TiNb3Co7Cu (R3m)

The starting structure is that of NbCo2 (Fd-3m), with 1/4 of the Nb replaced by Ti and 1/8 of the Co replaced by Cu in one ordered arrangement.

Structure relaxed by r2SCAN in the program VASP. Also run on that structure: LDA (VASP). Relaxed separately: PBEsol (GPAW) and the machine-learned potential MACE-MPA-0.

Computing times, on virtual CPUs of a shared Intel Xeon server
Method | k-points | One run
r2SCAN (VASP) | 7×7×7 | not given
r2SCAN (GPAW) | 7×7×7 | 15 min on 8 CPUs
PBEsol (GPAW) | 7×7×7 | 3.6 min on 8 CPUs
LDA (VASP) | 7×7×7 | not given
MACE-MPA-0 | n/a | under 1 s on 1 CPU
One run is the wall time to compute the 12-atom cell from scratch, at fixed geometry with those k-points, plus any analysis of its bands, orbitals and charges, which differs between methods.

The properties listed below are for a state with no moment on Co. The density of states is a broadened average over interpolated bands, and can be 20% or more from the value at the Fermi level itself. The k-mesh alone can make changes of about 3% in the density of states, so its trend here is hardly resolved.

data_TiNb3Co7Cu
_symmetry_space_group_name_H-M 'R3m'
_symmetry_Int_Tables_number 160
_cell_length_a 4.735
_cell_length_b 4.735
_cell_length_c 23.009
_cell_angle_alpha 90
_cell_angle_beta 90
_cell_angle_gamma 120
loop_
_atom_site_label
_atom_site_fract_x
_atom_site_fract_y
_atom_site_fract_z
Ti1 0 0 0.4934
Co1 0.3398 0.1699 0.2288
Co2 0.5022 0.0044 0.0629
Co3 0 0 0.8127
Cu1 0 0 0.3125
Nb1 0 0 0.006
Nb2 0 0 0.6189
Nb3 0 0 0.1315

Property | Method and value
Formation energy (eV/atom) | r2SCAN gives −0.018, MACE-MPA-0 gives −0.158
Volume per atom (Å³) | r2SCAN gives 12.41, PBEsol gives 12.27, MACE-MPA-0 gives 12.82
Bulk modulus (GPa) | MACE-MPA-0 gives 209
Density of states within 0.4 eV of E_F (states/eV per atom) | r2SCAN gives 1.29, PBEsol gives 1.43, LDA gives 1.41

It has no band gap in r2SCAN, and the states at the Fermi level are mainly Co d.

At 0 K, MACE-MPA-0 finds no imaginary vibration in a supercell of 48 atoms.